Computed properties of MgAl3B8 (C2/m)

This crystal was derived from MgAl3B8 (Pmmm; itself made from AlB2 by substitution) by rearranging the Mg and Al atoms into a pattern of space group C2/m.

How was it computed?
Structure relaxed by PBEsol in a DFT program. Relaxed separately: the machine-learned potential PET-OMat-S.

Computing times, on virtual CPUs of a shared Intel Xeon (Granite Rapids) server
Method | k-points | One run
PBEsol | 6×6×6 | 2.8 min on 1 CPU
r2SCAN | 6×6×6 | 83 s on 1 CPU
PET-OMat-S | n/a | under 1 s on 1 CPU
One run is the wall time to compute the 24-atom cell from scratch, at fixed geometry with those k-points, plus any analysis of its bands, orbitals and charges, which differs between methods.

The density of states is a broadened average over interpolated bands, and can be 20% or more from the value at the Fermi level itself. The orbitals' densities at the program's own Fermi level add up to more than the PBEsol density of states. Two such values in three are over 10% too low, and some by half. The k-mesh alone can make changes of about 3% in the density of states, so its trend here is hardly resolved.

Where are the atoms?
The crystal is monoclinic, C2/m (No. 12), with a = 10.443 Å, b = 6.554 Å, c = 7.976 Å, β = 130.9°. Its sites are B 8j (0.3535, 0.247, 0.124), 8j (0.1048, 0.255, 0.626), 8j (0.0202, 0.252, 0.124), 8j (0.2285, 0.249, 0.374); Mg 4i (0.0615, 0, 0.375); Al 4i (0.5647, 0, 0.377), 4i (0.1862, 0, 0.125), 4i (0.6911, 0, 0.130).

What is known of its stability?
At 0 K, PET-OMat-S finds no imaginary vibration at the zone centre. In PBEsol another ordering, of space group Pmmm, lies 4 meV/atom lower.

What does the calculation predict?
Formation energy (eV/atom): PBEsol gives −0.116, PET-OMat-S gives −0.074
Volume per atom (Å³): PBEsol gives 8.60, PET-OMat-S gives 8.71
Bulk modulus (GPa): PET-OMat-S gives 183
Density of states within 0.4 eV of E_F (states/eV per atom): PBEsol gives 0.11

It has no band gap in PBEsol, and the states at the Fermi level are mainly B p and Al s.